Relaxed structures from a DFT study of interstitial Cr in MgAl2O4 (Fd-3m)

They can include metastable forms and reference structures, such as a clean host or a free molecule. Learned potentials proposed many of the starting structures, and made any amorphous part.

A periodic cell (Al24CrMg12O48, charge +2, net moment 4 μB), relaxed in HSE06:
85
Lattice="-8.0847 -4.0424 4.0424 -4.0424 4.0424 8.0847 -4.0424 8.0847 -4.0424" pbc="T T T"
Al -4.061 6.096 -2.07
O -5.96 6.203 -1.993
O -4.149 6.181 -0.182
O -5.928 7.972 -0.175
O -9.984 3.938 -0.119
Al -6.06 6.066 -0.094
Al -2.101 2.096 0.019
Al -8.073 4.074 -0.012
O -4.013 1.974 0.114
O -6.168 4.21 0.112
O -7.968 5.976 0.089
Mg -7.087 1.038 1.029
Mg -11.121 5.087 0.968
Mg -6.192 8.257 1.664
O -10.24 1.918 1.845
O -4.008 0.159 1.92
O -2.199 1.973 1.92
O -7.968 4.208 1.9
O -6.166 6.127 1.89
Al -2.092 0.071 2.037
Al -4.096 2.054 2.02
O -12.252 3.951 2.048
Al -6.076 4.086 2.016
Al -8.121 6.074 1.981
O -8.233 -0.092 2.119
O -6.008 2.192 2.127
O -4.188 4.003 2.144
O -10.005 6.213 2.092
O -8.178 8.034 2.066
Mg -9.12 3.058 2.991
Mg -5.074 -0.951 3.077
Mg -4.902 6.936 3.199
O -8.254 -1.893 3.941
O -10.04 -0.071 3.899
O -4.25 2.177 3.903
Al -12.101 4.047 3.939
O -5.996 4.006 3.922
O -8.221 6.204 3.888
O -10.011 7.995 3.893
Al -8.144 0.035 4.045
Al -6.166 2.081 4.003
Al -4.064 4.055 4.021
Al -10.126 6.072 4.012
Al -8.121 8.075 4.029
O -6.17 8.198 4.022
O -7.981 10.008 3.981
O -10.239 4.156 4.141
O -12.011 5.952 4.134
O -6.245 0.162 4.162
O -8.038 1.95 4.157
Mg -11.144 1.038 5.03
Mg -11.147 9.112 5.018
Mg -7.14 5.077 5.056
Cr -3.916 1.907 5.777
O -12.147 4.142 5.933
O -10.232 5.946 5.934
O -7.987 8.226 5.88
Al -6.17 0.012 6.048
O -8.042 0.139 5.961
O -6.229 1.966 5.979
O -3.952 3.987 5.992
Al -6.083 8.093 6.043
Al -8.158 2.051 6.074
Al -10.143 4.041 6.059
Al -12.085 6.106 6.053
Al -14.106 8.121 6.074
O -10.065 2.15 6.2
O -8.251 3.957 6.189
O -13.974 6.15 6.175
O -5.981 6.187 6.163
O -12.219 7.99 6.166
Mg -9.128 7.119 7.044
Mg -9.143 -1.016 7.101
Mg -5.293 3.17 7.257
O -8.229 2.171 7.985
O -10.079 3.933 7.974
O -12.206 6.208 7.974
Al -10.096 2.021 8.13
Al -8.187 4.102 8.108
Al -14.088 6.095 8.089
O -10.225 0.116 8.236
O -11.981 1.838 8.328
O -6.31 4.276 8.256
O -10.245 1.905 10.065
Al -12.144 2.043 10.173

A periodic cell (Al24CrMg12O48, charge +1, net moment 5 μB), relaxed in HSE06:
85
Lattice="-8.0847 -4.0424 4.0424 -4.0424 4.0424 8.0847 -4.0424 8.0847 -4.0424" pbc="T T T"
Al -2.034 4.04 -1.999
Al -4.063 6.053 -1.992
Al -6.054 8.058 -2.047
O -5.983 6.174 -1.879
O -10.038 3.928 -0.079
O -4.193 6.172 -0.085
O -5.929 8.005 -0.141
Al -2.007 2.022 -0.004
Al -8.132 4.042 0.038
Al -6.101 6.048 0.023
O -3.914 1.917 0.115
O -6.222 4.153 0.126
O -8.041 5.958 0.128
Mg -6.211 9.977 0.316
Cr -7.87 8.348 0.584
Mg -7.092 1.009 1.016
Mg -11.142 5.043 1.029
O -3.94 0.109 1.895
O -10.244 1.896 1.949
O -8.015 4.151 1.938
O -6.231 5.951 1.929
O -2.118 1.924 1.998
Al -4.073 2.05 1.979
Al -6.093 4.051 2.02
O -8.198 -0.127 2.12
O -5.964 2.141 2.118
O -12.242 3.914 2.141
O -4.183 3.957 2.098
Al -8.145 6.014 2.122
Al -10.129 8.094 2.096
O -10.086 6.162 2.196
O -8.306 7.865 2.375
Mg -5.125 -1.076 2.924
Mg -9.142 3.043 3.048
Mg -5.113 7.094 3.028
O -8.19 -1.906 3.939
O -4.132 2.194 3.869
O -5.968 3.941 3.926
O -9.979 -0.116 3.956
Al -8.065 0.02 3.994
Al -6.082 2.041 4.028
Al -4.084 4.08 4.01
O -8.265 6.114 4.033
O -10.101 7.949 4.012
O -6.162 0.111 4.108
O -7.973 1.94 4.124
Al -12.134 4.011 4.057
Al -10.153 6.065 4.093
O -10.273 4.166 4.176
O -12.18 5.972 4.174
Al -8.129 8.054 4.152
O -6.205 8.175 4.206
O -8.014 9.973 4.207
Mg -11.131 1.016 5.038
Mg -7.074 5.038 5.085
Mg -11.163 9.109 5.106
O -7.914 0.199 5.871
O -6.164 1.929 5.941
O -3.943 4.157 5.931
Al -8.073 2.071 6.035
O -12.043 4.155 5.973
O -10.277 5.953 5.985
O -7.999 8.183 6.019
Al -10.14 4.041 6.084
Al -12.142 6.068 6.149
Al -14.169 8.087 6.125
O -9.994 2.119 6.164
O -8.218 3.942 6.188
O -14.046 6.192 6.229
O -5.955 6.17 6.186
O -12.268 7.987 6.223
Mg -8.946 -0.871 6.893
Mg -5.02 3.008 7.07
Mg -9.135 7.066 7.105
O -8.209 2.118 7.964
O -10.004 3.929 7.983
O -12.274 6.173 8.02
Al -10.113 2.018 8.051
Al -8.088 4.038 8.082
Al -14.199 6.037 8.112
O -10.205 -0.019 8.171
O -12.013 1.901 8.161
O -6.161 4.16 8.2
O -10.248 1.861 9.932
Al -12.154 2.012 10.091

A periodic cell (Al24CrMg12O48, net moment 4 μB), relaxed in HSE06:
85
Lattice="-8.0847 -4.0424 4.0424 -4.0424 4.0424 8.0847 -4.0424 8.0847 -4.0424" pbc="T T T"
Al -4.045 6.077 -2.031
O -5.955 6.2 -1.955
O -4.212 6.144 -0.156
O -5.975 7.975 -0.163
O -10.019 3.966 -0.125
Al -6.082 6.061 -0.061
Al -2.005 2.043 -0.016
Al -8.11 4.059 -0.005
O -3.914 1.905 0.08
O -6.215 4.15 0.061
O -7.982 5.965 0.073
Mg -7.078 1.032 0.938
Mg -11.132 5.069 0.972
Mg -7.03 9.124 0.965
O -6.124 5.932 1.788
O -3.921 0.111 1.869
O -2.127 1.914 1.866
O -10.235 1.955 1.944
Al -6.048 4.054 1.941
O -7.994 4.188 1.903
Al -2.011 0.014 1.988
Al -10.091 0.051 2.024
Al -4.034 2.023 1.968
O -5.941 2.145 2.049
Al -8.019 6.085 1.996
O -10.003 6.3 1.981
O -8.168 -0.077 2.117
O -4.115 3.928 2.069
O -12.224 3.959 2.131
O -8.15 8.011 2.086
Mg -5.043 -0.997 2.994
Mg -9.123 3.081 3.06
Mg -5.22 7.001 3.099
Al -10.514 6.482 3.694
O -10.024 8.228 3.748
O -5.889 3.905 3.818
O -7.639 6.235 3.817
O -8.175 -1.873 3.923
O -9.982 -0.082 3.928
Al -6.057 2.047 3.937
O -4.124 2.127 3.868
Al -8.077 0.033 4.006
Al -4.015 4.031 3.99
Al -8.029 8.089 4.03
O -6.152 0.171 4.065
O -7.972 1.932 4.123
Al -12.173 3.997 4.056
O -12.165 5.982 4.133
O -6.133 8.291 4.19
O -7.961 10.015 4.159
O -10.349 3.883 4.325
Mg -11.127 1.055 4.998
Cr -8.98 5.532 5.013
Mg -6.691 4.913 5.148
Mg -11.131 9.131 5.065
O -6.143 1.999 5.837
O -7.939 0.132 5.92
Al -5.973 0.147 5.911
O -3.974 4.161 5.93
O -7.979 8.22 5.946
Al -8.076 2.035 6.038
O -12.214 4.107 5.985
Al -12.185 6.035 6.138
Al -14.167 8.071 6.072
O -10.009 2.05 6.235
Al -10.383 3.867 6.197
O -8.124 3.909 6.175
O -14.072 6.197 6.192
O -5.891 6.233 6.198
O -12.236 7.956 6.159
O -10.378 5.738 6.386
Mg -9.191 -0.937 6.987
Mg -5.036 3.002 7.079
Mg -9.105 7.091 7.098
O -8.18 2.12 7.956
O -10.008 3.822 8.033
O -12.315 6.22 8.032
Al -10.084 1.972 8.123
Al -8.077 4.034 8.061
Al -14.165 6.106 8.122
O -10.225 0.098 8.212
O -12.033 1.898 8.192
O -6.147 4.166 8.161
O -10.21 1.883 10.006
Al -12.097 2.053 10.104

A periodic cell (Al24CrMg12O48, charge -1, net moment 3 μB), relaxed in HSE06:
85
Lattice="-8.0847 -4.0424 4.0424 -4.0424 4.0424 8.0847 -4.0424 8.0847 -4.0424" pbc="T T T"
Al -6.046 8.047 -2.061
Al -2.029 4.049 -2.002
O -5.906 6.143 -1.975
Al -4.03 6.054 -2.048
O -5.898 7.909 -0.191
O -9.968 3.967 -0.08
O -7.828 5.879 -0.083
Al -5.996 6.017 -0.078
O -4.111 6.151 -0.143
Al -2.014 2.016 -0.007
Al -8.041 4.049 -0.007
O -3.913 1.908 0.122
O -6.105 4.115 0.075
Mg -6.63 9.254 0.892
Mg -11.187 5.006 0.96
Mg -7.059 1.007 1.077
O -6.089 5.933 1.814
O -3.918 0.103 1.895
O -10.227 1.948 1.931
O -2.112 1.887 1.905
O -7.965 4.249 1.867
Al -8.003 6.246 1.855
Al -4.029 2.026 2.027
Al -6.022 4.102 1.954
O -8.249 -0.115 2.103
O -5.941 2.241 2.079
O -12.244 3.883 2.101
O -4.09 3.936 2.134
Al -10.459 7.629 2.293
O -7.479 8.079 2.254
O -10.532 5.896 2.468
Mg -5.047 -1.046 3.042
Mg -9.16 3.179 2.965
Mg -5.142 7.088 3.039
O -6.304 0.33 3.751
O -8.194 -1.875 3.915
O -10.011 -0.113 3.927
Al -6.249 2.189 3.942
O -4.08 2.151 3.935
O -5.949 4.024 3.853
O -8.214 6.181 3.877
Al -8.113 0.062 3.974
Al -12.119 4.024 4.033
Al -4.031 4.059 4.04
Al -8.013 8.089 4.013
O -8.119 2 4.107
O -10.037 7.88 4.056
O -7.97 9.993 4.147
Al -10.091 5.966 4.188
O -10.251 4.103 4.27
O -12.214 5.909 4.303
O -6.095 8.22 4.268
Mg -7.093 5.049 5.043
Cr -4.862 0.428 5.077
Mg -11.09 1.032 5.055
Mg -11.137 9.099 5.084
O -6.28 2.205 5.796
O -8.075 0.147 5.927
O -7.961 8.181 5.938
Al -8.095 2.089 6.037
O -12.051 4.134 6.015
O -3.924 4.17 5.961
O -10.24 5.918 6.026
Al -10.163 4.011 6.146
Al -12.135 6.065 6.144
Al -14.131 8.115 6.104
O -10.004 2.131 6.22
O -8.261 3.994 6.197
O -5.972 6.154 6.18
O -12.222 7.966 6.186
O -14.002 6.262 6.286
Mg -5.057 3.003 7.028
Mg -9.127 -1.03 7.081
Mg -9.054 7.05 7.06
O -8.178 2.137 7.964
O -10 3.92 8.032
O -12.21 6.192 8.035
Al -10.104 2.016 8.105
Al -8.08 4.047 8.091
Al -14.13 6.076 8.133
O -10.201 0.108 8.221
O -12.024 1.916 8.191
O -6.156 4.149 8.175
O -10.22 1.911 9.994
Al -12.145 2.031 10.091

A periodic cell (Al24CrMg12O48, charge -2, net moment 2 μB), relaxed in HSE06:
85
Lattice="-8.0847 -4.0424 4.0424 -4.0424 4.0424 8.0847 -4.0424 8.0847 -4.0424" pbc="T T T"
Al -4.022 6.031 -2.054
Al -6.042 8.021 -2.08
Al -2.04 4.057 -2.001
O -5.906 6.112 -2.005
O -4.109 6.124 -0.153
O -5.938 7.831 -0.244
O -7.835 5.894 -0.062
Al -5.99 5.978 -0.1
Al -2.009 2.016 -0.015
O -9.962 4.01 -0.03
Al -8.056 4.059 0.013
O -6.123 4.078 0.043
O -3.914 1.91 0.101
Mg -6.485 9.296 0.813
Mg -11.212 5.021 0.988
Mg -7.07 0.995 1.054
Cr -8.805 8.661 1.317
O -6.02 5.835 1.783
Al -7.926 6.297 1.847
O -3.92 0.096 1.883
O -2.096 1.882 1.901
Al -6.013 4.051 1.936
O -7.948 4.236 1.877
O -10.204 1.949 1.973
Al -4.006 2.009 2.022
O -8.23 -0.113 2.121
O -5.927 2.198 2.07
O -12.251 3.863 2.103
O -4.072 3.895 2.128
O -7.095 7.961 2.139
Al -10.408 7.711 2.418
O -10.691 5.97 2.494
Mg -9.145 3.184 2.977
Mg -5.231 7.124 2.981
Mg -5.044 -0.989 3.108
O -6.26 0.319 3.848
O -5.935 4.006 3.838
Al -7.96 8.2 3.79
O -8.195 -1.88 3.906
O -10.006 -0.12 3.928
O -4.081 2.125 3.943
Al -6.211 2.155 3.932
O -8.227 6.225 3.859
Al -8.085 0.059 3.993
Al -12.159 3.992 4.028
Al -4.022 4.055 4.033
O -8.096 2.003 4.086
O -10.277 4.121 4.242
Al -10.087 5.97 4.178
O -10.481 7.718 4.2
O -7.888 10.084 4.181
O -6.067 8.265 4.288
O -12.484 5.792 4.354
Mg -7.085 5.064 5.011
Mg -11.094 1.016 5.057
Mg -11.236 9.131 5.132
O -6.267 2.23 5.766
O -8.052 0.192 5.901
O -7.964 8.194 5.904
Al -8.089 2.095 6.012
O -12.044 4.097 6.025
O -3.929 4.184 5.959
O -10.278 5.88 6.024
Al -10.184 4.003 6.134
Al -12.173 6.063 6.146
Al -14.149 8.129 6.133
O -10.004 2.133 6.2
O -8.265 4.005 6.165
O -5.971 6.16 6.167
O -12.274 7.972 6.234
O -14.05 6.294 6.339
Mg -5.039 2.962 7.035
Mg -9.063 7.047 6.993
Mg -9.032 -1.027 7.067
O -8.187 2.163 7.942
O -10 3.921 8.018
O -12.213 6.2 8.046
Al -10.112 2.02 8.095
Al -8.085 4.054 8.069
O -10.191 0.112 8.213
O -12.033 1.923 8.176
O -6.158 4.143 8.159
Al -14.106 6.117 8.177
O -10.208 1.934 10.002
Al -12.145 2.042 10.081

A periodic cell (Al24CrMg12O48, charge -4, net moment 2 μB), relaxed in HSE06:
85
Lattice="-8.0847 -4.0424 4.0424 -4.0424 4.0424 8.0847 -4.0424 8.0847 -4.0424" pbc="T T T"
Al -6.051 8.007 -2.061
Al -2.065 4.074 -1.997
O -5.893 6.092 -1.998
Al -3.995 6.056 -1.997
O -5.998 7.804 -0.23
O -7.81 5.859 -0.058
Al -6.003 5.973 -0.094
O -4.122 6.147 -0.096
Al -1.99 2.007 -0.003
O -9.893 4.056 -0.039
Al -8.004 4.064 -0.013
O -6.075 4.072 0.031
O -3.89 1.899 0.116
Mg -6.517 9.309 0.847
Mg -11.28 4.911 0.93
Mg -7.062 1.011 1.094
Cr -8.801 8.588 1.229
O -7.892 4.184 1.831
O -6.006 5.828 1.791
O -3.911 0.096 1.884
O -2.058 1.89 1.916
Al -5.977 4.055 1.917
Al -7.948 6.268 1.906
O -10.151 1.999 2.029
Al -3.971 2.011 2.036
O -8.257 -0.117 2.095
O -5.89 2.218 2.052
O -4.029 3.901 2.116
O -7.07 7.923 2.139
O -12.284 3.874 2.18
Al -10.391 7.572 2.316
O -10.576 5.774 2.409
Mg -9.151 3.321 2.997
Mg -5.294 7.14 3.021
Mg -5.026 -0.991 3.178
Al -8.013 8.523 3.603
O -6.298 0.39 3.769
O -5.888 4.028 3.794
O -8.257 5.912 3.843
O -8.185 -1.886 3.89
O -9.989 -0.132 3.926
Al -6.238 2.194 3.923
O -4.065 2.151 3.928
Al -8.1 0.092 3.965
O -8.145 2.047 4.047
Al -3.999 4.059 4.031
O -10.987 7.492 3.99
Al -12.218 3.973 4.077
Al -10.057 5.927 4.13
O -10.36 4.094 4.3
O -6.126 8.345 4.297
O -7.784 10.31 4.285
O -12.638 5.696 4.398
Mg -11.063 1.018 5.044
Mg -11.081 9.056 4.997
Mg -7.054 4.941 5.059
O -6.391 2.442 5.705
O -8.068 0.189 5.815
Al -8.122 2.094 5.999
O -3.912 4.199 5.96
O -10.288 5.927 5.991
O -12.055 4.113 6.124
Al -12.183 6.069 6.137
Al -14.115 8.148 6.14
O -7.924 8.263 6.088
O -10.018 2.137 6.226
Al -10.213 4.022 6.167
O -8.337 4.035 6.213
O -5.979 6.152 6.159
O -12.224 7.988 6.21
O -14.034 6.318 6.379
Mg -5.018 2.842 6.963
Mg -9.025 7.02 6.999
Mg -8.898 -0.999 7.157
O -8.184 2.155 7.947
O -12.173 6.209 8.045
Al -10.098 2.029 8.122
O -10.006 3.929 8.054
Al -8.072 4.04 8.085
O -10.173 0.125 8.227
O -12.028 1.935 8.182
O -6.135 4.129 8.161
Al -14.048 6.184 8.234
O -10.201 1.953 10.018
Al -12.149 2.038 10.078

A periodic cell (Al24CrMg12O48, charge +6), relaxed in HSE06:
85
Lattice="-8.0847 -4.0424 4.0424 -4.0424 4.0424 8.0847 -4.0424 8.0847 -4.0424" pbc="T T T"
Al -4.079 6.071 -1.97
O -6 6.217 -1.823
O -10.016 3.905 -0.056
O -4.292 6.266 -0.06
Al -1.94 1.995 -0.042
Al -6.096 5.893 0.018
O -6.006 8.373 -0.039
Al -8.11 4.043 0.098
O -6.2 4.08 0.124
O -7.956 6.089 0.147
O -3.839 1.9 0.15
Mg -7.926 8.345 0.459
Mg -7.044 1.053 1.093
Mg -11.117 5.1 1.13
O -7.952 4.169 1.946
O -6.13 5.936 1.906
Al -1.992 -0.005 1.964
O -3.888 0.124 1.999
Al -4.016 2.028 2.004
Al -10.067 0.015 2.111
O -10.22 1.936 2.113
O -2.076 1.923 2.098
O -4.024 3.932 2.147
Al -6.037 4.034 2.058
Al -8.027 6.06 2.128
O -8.138 -0.102 2.187
O -5.869 2.146 2.198
O -12.262 3.962 2.231
O -9.944 6.166 2.244
Al -10.074 8.081 2.166
O -8.158 7.958 2.264
Mg -5.117 -1.114 2.875
Mg -5.073 7.127 3.05
Mg -9.031 3.074 3.127
O -8.107 -1.913 3.931
Al -7.949 -0.008 4.049
O -3.893 2.128 3.958
O -5.885 3.909 3.957
O -8.068 6.178 4.019
O -9.946 7.966 4.043
O -9.927 -0.138 4.129
Al -6.083 2.047 4.086
Al -12.037 3.99 4.068
Al -4.069 4.076 4.054
O -12.317 6.056 4.11
Al -9.873 6.103 4.095
Al -8.006 8.122 4.12
O -5.946 0.129 4.174
O -7.907 1.898 4.171
O -10.223 4.226 4.187
O -6.115 8.265 4.249
Cr -13.952 6.084 4.279
O -7.923 10.032 4.251
Mg -11.239 1.122 4.936
Mg -6.982 5.033 5.114
Mg -11.137 9.081 5.082
O -7.845 0.128 5.947
O -3.864 4.151 5.932
O -12.007 4.25 5.941
O -10.189 5.996 5.945
O -14.11 6.121 5.911
O -6.098 1.927 5.978
Al -7.977 2.044 6.088
Al -10.043 4.077 6.066
O -7.928 8.233 6.064
Mg -9.653 -0.249 6.223
O -9.965 2.006 6.188
O -8.182 3.928 6.175
O -5.902 6.206 6.205
O -12.297 7.916 6.234
Al -14.166 8.178 6.208
Al -11.944 6.079 6.298
Mg -4.962 3.016 7.094
Mg -9.018 7.05 7.111
O -8.205 2.158 8.003
O -9.986 4.017 7.957
O -10.16 -0.241 8.148
Al -10.101 2.202 8.053
Al -8.031 4.059 8.086
O -12.296 6.17 8.057
O -11.949 1.899 8.16
O -6.115 4.171 8.216
Al -14.15 6.08 8.384
O -10.197 1.854 9.873
Al -12.119 2.042 10.096

A periodic cell (Al24CrMg12O48, charge -3, net moment 5 μB), relaxed in HSE06:
85
Lattice="-8.0847 -4.0424 4.0424 -4.0424 4.0424 8.0847 -4.0424 8.0847 -4.0424" pbc="T T T"
Al -6.019 8.033 -2.103
O -5.877 6.128 -2.023
Al -3.992 6.065 -2.04
O -6.02 7.802 -0.251
O -4.121 6.157 -0.156
Al -8.045 4.025 -0.054
O -7.863 5.862 -0.088
Al -6.022 5.978 -0.127
Al -1.96 1.997 -0.006
O -9.964 4.015 -0.04
O -6.079 4.083 -0.045
O -3.901 1.914 0.077
Mg -6.565 9.24 0.879
Mg -7.102 1.043 1.058
Cr -8.909 8.36 1.112
Mg -10.916 5.276 1.236
O -7.785 4.04 1.793
O -6.056 5.845 1.75
O -3.914 0.106 1.864
O -2.094 1.872 1.874
O -10.182 1.964 1.948
Al -5.921 4.026 1.852
Al -3.976 2.006 1.998
O -5.86 2.169 2.032
Al -7.992 5.988 1.97
O -8.201 -0.125 2.123
Al -10.056 0.002 2.06
O -12.208 3.931 2.104
O -4.014 3.896 2.066
O -7.471 7.892 2.269
Al -10.591 8.075 2.683
O -11.165 6.416 2.848
Mg -9.147 3.26 2.92
Mg -5.036 -1.051 2.959
Mg -5.205 7.011 3.037
O -5.84 4.034 3.715
O -6.261 0.32 3.811
O -9.976 -0.131 3.912
O -4.064 2.116 3.923
Al -6.201 2.203 3.895
O -8.122 -1.874 3.965
Al -8.089 0.077 4.001
O -8.094 2.044 3.996
Al -12.22 4.023 4.032
Al -3.987 4.041 4.004
O -7.99 6.04 4.015
Al -9.876 5.958 4.064
Al -7.904 8.037 4.08
O -10.336 4.157 4.194
O -7.928 9.969 4.188
O -9.714 7.781 4.339
O -6.036 8.224 4.284
O -12.782 5.723 4.424
Mg -11.056 1.031 5.003
Mg -11.117 9.097 5.03
Mg -6.906 4.792 5.154
O -6.404 2.642 5.66
O -8.19 0.343 5.832
O -10.368 5.9 5.929
Al -8.157 2.188 5.981
O -12.107 4.066 6.032
O -3.938 4.151 5.951
O -7.842 8.192 6.018
Al -10.258 4.047 6.127
Al -12.24 6.03 6.107
O -12.267 7.951 6.134
Al -14.172 8.108 6.122
O -10.063 2.194 6.18
O -8.39 4.076 6.196
O -5.907 6.123 6.197
O -14.137 6.278 6.376
Mg -9.059 6.992 6.905
Mg -5.073 2.891 7.03
Mg -9.028 -1.06 7.059
O -8.263 2.222 7.979
O -10.068 3.957 8.029
O -12.234 6.183 7.982
Al -10.133 2.035 8.079
Al -8.127 4.081 8.072
O -6.162 4.134 8.147
O -10.2 0.121 8.191
O -12.025 1.906 8.191
Al -14.143 6.125 8.174
O -10.233 1.905 9.986
Al -12.119 2.007 10.127

A periodic cell (Al24CrMg12O48, charge -1, net moment 5 μB), relaxed in HSE06:
85
Lattice="-8.0847 -4.0424 4.0424 -4.0424 4.0424 8.0847 -4.0424 8.0847 -4.0424" pbc="T T T"
Al -6.034 8.062 -2.069
Al -4.039 6.045 -2.046
O -5.936 6.161 -1.949
O -4.119 6.158 -0.15
O -5.882 7.93 -0.186
O -9.973 3.938 -0.066
Al -6.036 6.053 -0.051
Al -2.009 1.988 -0.024
Al -8.056 4.044 0.014
O -6.141 4.163 0.038
O -3.91 1.898 0.123
O -7.951 5.939 0.119
Mg -11.136 5.049 0.983
Mg -7.068 0.981 1.118
Mg -6.695 9.034 1.075
O -2.06 1.867 1.846
O -6.049 5.903 1.826
O -3.903 0.106 1.908
O -10.244 1.913 1.911
Al -5.924 4.097 1.907
O -7.908 4.152 1.909
Al -3.97 2.028 2.027
O -5.906 2.26 2.023
O -8.309 -0.15 2.064
O -12.202 3.912 2.106
O -4.037 3.941 2.092
Al -7.991 6.044 2.051
O -10 5.975 2.279
Al -10.423 7.761 2.303
O -7.669 7.807 2.275
Mg -9.244 3.175 2.928
Mg -5.068 -0.947 3.095
Mg -5.104 7.045 3.07
O -6.418 0.39 3.593
Al -6.505 2.268 3.787
O -5.903 4.018 3.781
O -8.18 -1.89 3.917
O -10.03 -0.145 3.906
O -3.788 2.189 3.872
Al -8.159 0.025 3.963
Al -12.116 4.023 4.031
Al -3.978 4.034 4.027
O -8.167 6.068 4.015
Al -8.019 8.035 4.04
O -8.268 1.988 4.089
O -10.003 7.83 4.086
O -10.266 4.11 4.245
O -12.047 5.944 4.183
Al -10.046 5.95 4.181
O -6.121 8.205 4.229
O -7.972 9.968 4.154
Mg -11.062 1.046 5.019
Cr -4.99 1.022 5.053
Mg -7.029 4.896 5.122
Mg -11.129 9.093 5.069
O -6.429 2.482 5.692
O -8.111 0.129 5.941
O -7.971 8.169 5.947
Al -8.17 2.106 6.048
O -12.089 4.153 5.984
O -3.91 4.155 5.963
O -10.258 5.92 6.038
Al -12.114 6.083 6.118
Al -14.132 8.117 6.109
Al -6.094 8.05 6.062
O -10.047 2.15 6.236
Al -10.194 4.031 6.162
O -8.347 4.015 6.235
O -5.965 6.11 6.182
O -13.969 6.231 6.249
O -12.219 7.989 6.209
Mg -5.068 2.973 7.017
Mg -9.2 -1.044 7.112
Mg -9.063 7.036 7.071
O -8.183 2.143 7.968
O -12.207 6.181 8.035
Al -10.101 2.029 8.141
O -10.029 3.913 8.057
Al -8.095 4.048 8.105
Al -14.127 6.057 8.123
O -12.007 1.895 8.205
O -6.161 4.123 8.17
O -10.153 0.163 8.251
O -10.207 1.926 10.042
Al -12.137 2.012 10.097

A periodic cell (Al24CrMg12O48, charge +6), relaxed in DD-RSH-CAM:
85
Lattice="-8.0847 -4.0424 4.0424 -4.0424 4.0424 8.0847 -4.0424 8.0847 -4.0424" pbc="T T T"
Al -4.086 6.072 -1.961
O -5.996 6.233 -1.809
O -10.012 3.891 -0.061
O -6.035 8.412 -0.055
Al -1.944 1.996 -0.035
Al -6.094 5.879 0.023
O -4.292 6.267 -0.049
O -3.841 1.9 0.148
Al -8.11 4.028 0.102
O -6.212 4.08 0.129
O -7.946 6.084 0.156
Mg -7.939 8.362 0.483
Mg -7.04 1.045 1.101
Mg -11.122 5.1 1.131
O -7.948 4.172 1.939
O -6.136 5.926 1.906
Al -1.997 0.014 1.964
O -3.888 0.126 1.978
Al -4.013 2.028 2.003
Al -10.071 0.01 2.111
O -10.223 1.93 2.117
O -2.085 1.93 2.073
O -4.042 3.928 2.148
Al -6.033 4.027 2.064
Al -8.026 6.058 2.126
O -8.144 -0.109 2.191
O -5.868 2.148 2.2
O -12.266 3.956 2.243
Al -10.081 8.079 2.168
O -9.944 6.166 2.252
O -8.179 7.944 2.266
Mg -5.101 -1.106 2.879
Mg -9.029 3.073 3.126
Mg -5.069 7.119 3.053
O -8.107 -1.906 3.926
O -3.893 2.121 3.945
Al -7.954 -0.003 4.043
O -5.877 3.904 3.959
O -8.063 6.178 4.015
O -9.945 7.96 4.04
O -9.922 -0.14 4.131
Al -6.082 2.047 4.084
Al -12.036 3.982 4.069
Al -4.065 4.06 4.051
O -12.366 6.058 4.097
Al -9.849 6.106 4.093
Al -8.006 8.124 4.116
O -5.938 0.136 4.178
O -7.899 1.9 4.17
O -10.231 4.235 4.19
Cr -13.954 6.086 4.288
O -6.12 8.269 4.255
O -7.919 10.028 4.261
Mg -11.238 1.119 4.957
Mg -6.978 5.033 5.117
Mg -11.132 9.089 5.082
O -7.839 0.142 5.928
O -3.846 4.153 5.933
O -12.007 4.265 5.933
O -10.192 6.001 5.938
O -14.121 6.119 5.869
O -6.102 1.924 5.975
Al -7.977 2.048 6.085
Al -10.038 4.09 6.064
O -7.924 8.239 6.055
Mg -9.626 -0.267 6.209
O -9.957 2.007 6.199
O -8.188 3.927 6.178
O -5.894 6.208 6.213
O -12.304 7.903 6.235
Al -14.162 8.192 6.218
Al -11.93 6.08 6.311
Mg -4.964 3.017 7.094
Mg -9.013 7.06 7.112
O -9.985 4.018 7.943
O -8.204 2.17 7.996
O -10.175 -0.281 8.118
Al -10.096 2.218 8.054
Al -8.024 4.066 8.086
O -12.3 6.162 8.053
O -11.934 1.884 8.165
O -6.115 4.176 8.22
Al -14.152 6.076 8.409
O -10.184 1.853 9.875
Al -12.115 2.038 10.097
